Relaxed structures: Ba2Zn

The outermost plane of Ba on both faces of a (110) film of Ba2Zn was replaced by Ca, Sr or Hf. The film has 12 atoms in its cell. They relaxed, at the in-plane lattice that an earlier step gave it.

A (110) film of Ba2Zn, about 12 Å thick, relaxed in PBEsol:
12
Lattice="7.8542 -0.0115 0 -2.0923 5.349 0 0 0 21.5993" pbc="T T F"
Ba 1.787 0.699 6.497
Ba 3.975 4.638 6.497
Zn -1.046 2.674 6.724
Zn 0 0 9.197
Ba 5.069 1.983 9.432
Ba 0.693 3.355 9.432
Ba 1.739 0.68 12.167
Ba 4.023 4.657 12.167
Zn -1.046 2.674 12.402
Zn 0 0 14.875
Ba 5.021 1.964 15.102
Ba 0.741 3.374 15.102

A (110) film of Ba2Zn, about 12 Å thick, relaxed in r2SCAN:
12
Lattice="7.8542 -0.0115 0 -2.0923 5.349 0 0 0 21.5993" pbc="T T F"
Ba 1.782 0.697 6.302
Ba 3.98 4.641 6.302
Zn -1.046 2.674 6.594
Zn 0 0 9.071
Ba 5.074 1.985 9.368
Ba 0.688 3.353 9.368
Ba 1.734 0.678 12.232
Ba 4.028 4.659 12.232
Zn -1.046 2.674 12.528
Zn 0 0 15.005
Ba 5.026 1.966 15.298
Ba 0.736 3.371 15.298

A (110) film of Ba2Zn, about 12 Å thick, with Ca for the outermost Ba, relaxed in PBEsol:
12
Lattice="7.8542 -0.0115 0 -2.0923 5.349 0 0 0 21.6054" pbc="T T F"
Ca 1.723 0.674 6.814
Zn -1.046 2.674 6.786
Ca 4.039 4.664 6.814
Zn 0 0 9.275
Ba 5.035 1.969 9.444
Ba 0.727 3.368 9.444
Ba 1.773 0.694 12.161
Ba 3.989 4.644 12.161
Zn -1.046 2.674 12.33
Zn 0 0 14.819
Ca 5.085 1.989 14.792
Ca 0.677 3.348 14.792

A (110) film of Ba2Zn, about 12 Å thick, with Ca for the outermost Ba, relaxed in r2SCAN:
12
Lattice="7.8542 -0.0115 0 -2.0923 5.349 0 0 0 21.6054" pbc="T T F"
Ca 1.732 0.677 6.669
Zn -1.046 2.674 6.651
Ca 4.03 4.66 6.669
Zn 0 0 9.181
Ba 5.044 1.973 9.388
Ba 0.718 3.364 9.388
Ba 1.764 0.69 12.218
Ba 3.998 4.648 12.218
Zn -1.046 2.674 12.425
Ca 5.076 1.986 14.936
Ca 0.686 3.352 14.936
Zn 0 0 14.955

A (110) film of Ba2Zn, about 12 Å thick, with Sr for the outermost Ba, relaxed in PBEsol:
12
Lattice="7.8542 -0.0115 0 -2.0923 5.349 0 0 0 21.6054" pbc="T T F"
Sr 1.801 0.705 6.629
Sr 3.96 4.633 6.629
Zn -1.046 2.674 6.779
Zn 0 0 9.226
Ba 5.057 1.978 9.452
Ba 0.705 3.359 9.452
Ba 1.751 0.685 12.154
Ba 4.011 4.653 12.154
Zn -1.046 2.674 12.379
Zn 0 0 14.827
Sr 5.007 1.958 14.976
Sr 0.755 3.379 14.976

A (110) film of Ba2Zn, about 12 Å thick, with Sr for the outermost Ba, relaxed in r2SCAN:
12
Lattice="7.8542 -0.0115 0 -2.0923 5.349 0 0 0 21.6054" pbc="T T F"
Sr 1.8 0.704 6.469
Sr 3.962 4.633 6.469
Zn -1.046 2.674 6.647
Zn 0 0 9.125
Ba 5.064 1.981 9.391
Ba 0.698 3.357 9.391
Ba 1.744 0.682 12.214
Ba 4.018 4.655 12.214
Zn -1.046 2.674 12.48
Zn 0 0 14.959
Sr 5.008 1.959 15.137
Sr 0.754 3.379 15.137

A (110) film of Ba2Zn, about 12 Å thick, with Hf for the outermost Ba, relaxed in PBEsol:
12
Lattice="7.8542 -0.0115 0 -2.0923 5.349 0 0 0 21.6054" pbc="T T F"
Zn -1.046 2.674 6.778
Hf 1.213 0.474 7.221
Hf 4.549 4.863 7.221
Ba 4.871 1.905 9.265
Ba 0.891 3.432 9.265
Zn 0 0 9.57
Zn -1.046 2.674 12.035
Ba 1.937 0.758 12.341
Ba 3.825 4.58 12.341
Hf 5.595 2.189 14.384
Hf 0.167 3.149 14.384
Zn 0 0 14.827

A (110) film of Ba2Zn, about 12 Å thick, with Hf for the outermost Ba, relaxed in r2SCAN:
12
Lattice="7.8542 -0.0115 0 -2.0923 5.349 0 0 0 21.6054" pbc="T T F"
Zn -1.046 2.674 6.645
Hf 1.206 0.472 7.083
Hf 4.556 4.866 7.083
Ba 4.889 1.912 9.218
Ba 0.873 3.425 9.218
Zn 0 0 9.457
Zn -1.046 2.674 12.148
Ba 1.919 0.751 12.387
Ba 3.843 4.587 12.387
Hf 5.602 2.191 14.523
Hf 0.16 3.146 14.523
Zn 0 0 14.961
